Relaxed structures: La6CSb2

Films of La6CSb2 with (111) faces were cut to different thicknesses. Each has the bulk's composition, and bare surfaces. Indices refer to the conventional cell of the ordered crystal (Fm-3m). The in-plane lattice was held at the bulk's, and all atoms relaxed.

La6CSb2 (Fm-3m), relaxed in PBEsol:
{"group": "Fm-3m", "cell": {"a": 9.97}, "sites": [["C", "4a", 0, 0, 0], ["La", "24e", 0, 0, 0.2501], ["Sb", "8c", 0.25, 0.25, 0.25]]}

La6CSb2 (Fm-3m), relaxed in r2SCAN+D3(BJ):
{"group": "Fm-3m", "cell": {"a": 10.089}, "sites": [["C", "4a", 0, 0, 0], ["La", "24e", 0, 0, 0.2494], ["Sb", "8c", 0.25, 0.25, 0.25]]}

The (111) surface of La6CSb2 (Fm-3m), 5.8 Å film, relaxed in r2SCAN:
9
Lattice="7.1966 0 0 -3.5983 6.2325 0 0 0 15.8794" pbc="T T F"
La -1.762 3.138 6.446
La 1.762 3.138 6.446
La 0 6.189 6.446
Sb 0 0 6.624
C 0 4.155 7.94
Sb 3.598 2.077 9.256
La 0 2.121 9.434
La -1.762 5.172 9.434
La 1.762 5.172 9.434

The (111) surface of La6CSb2 (Fm-3m), 5.8 Å film, relaxed in PBEsol:
9
Lattice="7.0498 0 0 -3.5249 6.1053 0 0 0 15.8794" pbc="T T F"
La 3.525 0.002 6.5
La 1.764 3.052 6.5
La 5.286 3.052 6.5
Sb 0 0 6.621
C 0 4.07 7.94
Sb 3.525 2.035 9.259
La 0 2.034 9.379
La -1.764 5.089 9.379
La 1.764 5.089 9.379

The (111) surface of La6CSb2 (Fm-3m), 5.8 Å film, relaxed in r2SCAN+D3(BJ):
9
Lattice="7.1341 0 0 -3.567 6.1783 0 0 0 15.8794" pbc="T T F"
La -1.756 3.105 6.447
La 1.756 3.105 6.447
La 0 6.146 6.447
Sb 0 0 6.605
C 0 4.119 7.94
Sb 3.567 2.059 9.274
La 0 2.091 9.432
La -1.756 5.133 9.432
La 1.756 5.133 9.432

The (111) surface of La6CSb2 (Fm-3m), 11.5 Å film, relaxed in r2SCAN:
18
Lattice="7.1966 0 0 -3.5983 6.2325 0 0 0 21.6356" pbc="T T F"
La -1.752 3.144 6.404
La 1.752 3.144 6.404
La 0 6.178 6.404
Sb 0 0 6.578
C 0 4.155 7.81
Sb 3.598 2.077 9.205
La 0 2.187 9.49
La -1.705 5.139 9.49
La 1.705 5.139 9.49
La 1.894 1.093 12.145
La 5.303 1.093 12.145
La 3.598 4.046 12.145
Sb 0 4.155 12.43
C 3.598 2.077 13.825
Sb 0 0 15.057
La 3.598 0.055 15.231
La 1.847 3.089 15.231
La 5.35 3.089 15.231

The (111) surface of La6CSb2 (Fm-3m), 11.5 Å film, relaxed in PBEsol:
18
Lattice="7.0498 0 0 -3.5249 6.1053 0 0 0 21.6356" pbc="T T F"
La -1.758 3.055 6.511
La 1.758 3.055 6.511
La 0 6.1 6.511
Sb 0 0 6.643
C 0 4.07 7.859
Sb 3.525 2.035 9.239
La 0 2.119 9.508
La -1.689 5.046 9.508
La 1.689 5.046 9.508
La 1.835 1.06 12.128
La 5.214 1.06 12.128
La 3.525 3.986 12.128
Sb 0 4.07 12.397
C 3.525 2.035 13.776
Sb 0 0 14.992
La 3.525 0.006 15.124
La 1.767 3.05 15.124
La 5.283 3.05 15.124

The (111) surface of La6CSb2 (Fm-3m), 11.5 Å film, relaxed in r2SCAN+D3(BJ):
18
Lattice="7.1341 0 0 -3.567 6.1783 0 0 0 21.6356" pbc="T T F"
La -1.746 3.111 6.417
La 1.746 3.111 6.417
La 0 6.135 6.417
Sb 0 0 6.589
C 0 4.119 7.817
Sb 3.567 2.059 9.21
La 0 2.165 9.505
La -1.693 5.096 9.505
La 1.692 5.096 9.505
La 1.875 1.082 12.131
La 5.26 1.082 12.131
La 3.567 4.014 12.131
Sb 0 4.119 12.426
C 3.567 2.059 13.819
Sb 0 0 15.047
La 3.567 0.043 15.219
La 1.821 3.067 15.219
La 5.313 3.067 15.219

The (111) surface of La6CSb2 (Fm-3m), 17.3 Å film, relaxed in r2SCAN:
27
Lattice="7.1966 0 0 -3.5983 6.2325 0 0 0 27.3917" pbc="T T F"
La -1.747 3.146 6.36
La 1.747 3.146 6.36
La 0 6.173 6.36
Sb 0 0 6.551
C 0 4.155 7.781
Sb 3.598 2.077 9.198
La 0 2.183 9.438
La -1.708 5.141 9.438
La 1.708 5.141 9.438
La 1.872 1.081 12.143
La 5.325 1.081 12.143
La 3.598 4.071 12.143
Sb 0 4.155 12.352
C 3.598 2.077 13.696
Sb 0 0 15.04
La 3.598 0.084 15.248
La 1.872 3.074 15.248
La 5.325 3.074 15.248
La 0 1.972 17.953
La -1.89 5.246 17.953
La 1.89 5.246 17.953
Sb 3.598 2.077 18.193
C 0 0 19.611
Sb 0 4.155 20.841
La 1.747 1.009 21.032
La 5.449 1.009 21.032
La 3.598 4.215 21.032

The (111) surface of La6CSb2 (Fm-3m), 17.3 Å film, relaxed in PBEsol:
27
Lattice="7.0498 0 0 -3.5249 6.1053 0 0 0 27.3917" pbc="T T F"
La -1.752 3.059 6.525
La 1.752 3.059 6.525
La 0 6.093 6.525
Sb 0 0 6.672
C 0 4.07 7.886
Sb 3.525 2.035 9.284
La 0 2.12 9.513
La -1.689 5.045 9.513
La 1.689 5.045 9.513
La 1.816 1.048 12.173
La 5.234 1.048 12.173
La 3.525 4.009 12.173
Sb 0 4.07 12.386
C 3.525 2.035 13.696
Sb 0 0 15.006
La 3.525 0.061 15.219
La 1.816 3.022 15.219
La 5.234 3.022 15.219
La 0 1.95 17.878
La -1.836 5.13 17.878
La 1.836 5.13 17.878
Sb 3.525 2.035 18.108
C 0 0 19.505
Sb 0 4.07 20.72
La 1.752 1.012 20.867
La 5.298 1.012 20.867
La 3.525 4.082 20.867

The (111) surface of La6CSb2 (Fm-3m), 17.3 Å film, relaxed in r2SCAN+D3(BJ):
27
Lattice="7.1341 0 0 -3.567 6.1783 0 0 0 27.3917" pbc="T T F"
La -1.742 3.113 6.403
La 1.742 3.113 6.403
La 0 6.13 6.403
Sb 0 0 6.593
C 0 4.119 7.816
Sb 3.567 2.059 9.23
La 0 2.166 9.489
La -1.691 5.095 9.489
La 1.691 5.095 9.489
La 1.853 1.07 12.142
La 5.281 1.07 12.142
La 3.567 4.039 12.142
Sb 0 4.119 12.381
C 3.567 2.059 13.696
Sb 0 0 15.011
La 3.567 0.08 15.25
La 1.853 3.049 15.25
La 5.281 3.049 15.25
La 0 1.953 17.903
La -1.876 5.202 17.903
La 1.876 5.202 17.903
Sb 3.567 2.059 18.162
C 0 0 19.576
Sb 0 4.119 20.799
La 1.742 1.006 20.988
La 5.392 1.006 20.988
La 3.567 4.167 20.988
